Orthorhombic SrAu2SiS4 from first principles

The starting structure is a calculated one from the Alexandria database (agm002317719).

The geometry is from HSE06 (VASP, 450 eV cutoff) under symmetry constraints. Single-point runs followed with rSCAN (GPAW). Values from r2SCAN (VASP) and the machine-learned potential PET-MAD-S 1.6 follow a separate relaxation.

Computing times, on virtual CPUs of a shared Intel Xeon server
Method | k-points | One run
HSE06 (VASP) | 3×3×3 | not given
r2SCAN (VASP) | 5×5×5 | not given
rSCAN (GPAW) | 5×5×5 | 7.3 min on 2 CPUs
TASK (GPAW) | 5×5×5 | 6.1 min on 2 CPUs
DD-r2SCANH (VASP) | 3×3×3 | not given
PET-MAD-S 1.6 | n/a | under 1 s on 1 CPU
One run is the wall time to compute the 8-atom cell from scratch, at fixed geometry with those k-points, plus any analysis of its bands, orbitals and charges, which differs between methods. One run of DD-r2SCANH (VASP) leaves out the run for its permittivity. Semilocal runs correct the energies, forces and stresses of HSE06 (VASP) for a coarse k-mesh, and a single run's time leaves them out.

A machine-learned potential finds that this structure, once disturbed, distorts and gains at least 9 meV per atom. The formation energy's elemental references include the S8 molecule. The HSE06 k-mesh is coarse, which can put its gap about 0.05 eV off.

Property | Method and value
Band gap (eV) | HSE06 gives 2.03, r2SCAN gives 1.35, rSCAN gives 1.48
Formation energy (eV/atom) | HSE06 gives −0.893, r2SCAN gives −0.948, PET-MAD-S 1.6 gives −0.957
Volume per atom (Å³) | HSE06 gives 24.39, r2SCAN gives 23.81, PET-MAD-S 1.6 gives 23.66
Bulk modulus (GPa) | PET-MAD-S 1.6 gives 31
Harmonic-mean electron mass (m_e) | r2SCAN gives 0.312
Harmonic-mean hole mass (m_e) | r2SCAN gives 0.53

In HSE06 the gap is indirect. PBEsol in the program VASP disagrees on the band gap, giving 0.74 eV.

At 0 K, PET-MAD-S 1.6 finds a vibration that is very soft or unstable.

data_SrAu2SiS4
_symmetry_space_group_name_H-M 'I222'
_symmetry_Int_Tables_number 23
_cell_length_a 6.251
_cell_length_b 7.47
_cell_length_c 8.358
_cell_angle_alpha 90
_cell_angle_beta 90
_cell_angle_gamma 90
loop_
_atom_site_label
_atom_site_fract_x
_atom_site_fract_y
_atom_site_fract_z
Si1 0 0.5 0
S1 0.3109 0.17 0.3487
Sr1 0 0 0
Au1 0 0.196 0.5

Sr has 4 S at 3.01 Å; Si has 4 S at 2.15 Å.